HfZr3GeO10 (R3m)

HfZr3GeO10 was modelled from HfZr3TiO10 (R3m; itself made from ZrO2 by substitution) by replacing Ti by Ge.

The geometry is from r2SCAN (VASP, 520 eV cutoff) under symmetry constraints. Values from PBEsol (VASP) and the machine-learned potential SevenNet-0 follow a separate relaxation.

Computing times, on virtual CPUs of a shared Intel Xeon server
Method | k-points | One run
r2SCAN (VASP) | 9×9×9 | 2.7 min on 8 CPUs
PBEsol (VASP) | 9×9×9 | 2.3 min on 6 CPUs
SevenNet-0 | n/a | under 1 s on 1 CPU
One run is the wall time to compute the 15-atom cell from scratch, at fixed geometry with those k-points, plus any analysis of its bands, orbitals and charges, which differs between methods.

A machine-learned potential finds that this structure, once disturbed, distorts and gains at least 99 meV per atom.

Property | r2SCAN | PBEsol | SevenNet-0
Band gap (eV) | 2.87 | 2.33 | n/a
Formation energy (eV/atom) | −3.218 | −3.046 | n/a
Volume per atom (Å³) | 10.55 | 10.45 | 10.93
Harmonic-mean electron mass (m_e) | n/a | 3.316 | n/a
Harmonic-mean hole mass (m_e) | 1.52 | 1.30 | n/a

In r2SCAN the gap is nearly direct; the valence edge is mainly O p; the conduction edge is mainly Ge s, Zr d and O p.

At 0 K, SevenNet-0 finds it unstable, with imaginary vibration at the zone centre (down to 170i cm⁻¹).

The crystal is trigonal, R3m (No. 160, hexagonal axes), with a = 3.569 Å, c = 43.036 Å. Its sites are O 3a (0, 0, 0.6457), 3a (0, 0, 0.9473), 3a (0, 0, 0.2537), 3a (0, 0, 0.5553), 3a (0, 0, 0.8530), 3a (0, 0, 0.1514), 3a (0, 0, 0.4499), 3a (0, 0, 0.7493), 3a (0, 0, 0.0477), 3a (0, 0, 0.3465); Ge 3a (0, 0, 0.6006); Zr 3a (0, 0, 0.2039), 3a (0, 0, 0.8008), 3a (0, 0, 0.3986); Hf 3a (0, 0, 0.9964). Hf has 8 O at 2.11 to 2.21 Å; Zr has 8 O at 2.14 to 2.26 Å; Ge has 8 O at 1.94 to 2.14 Å.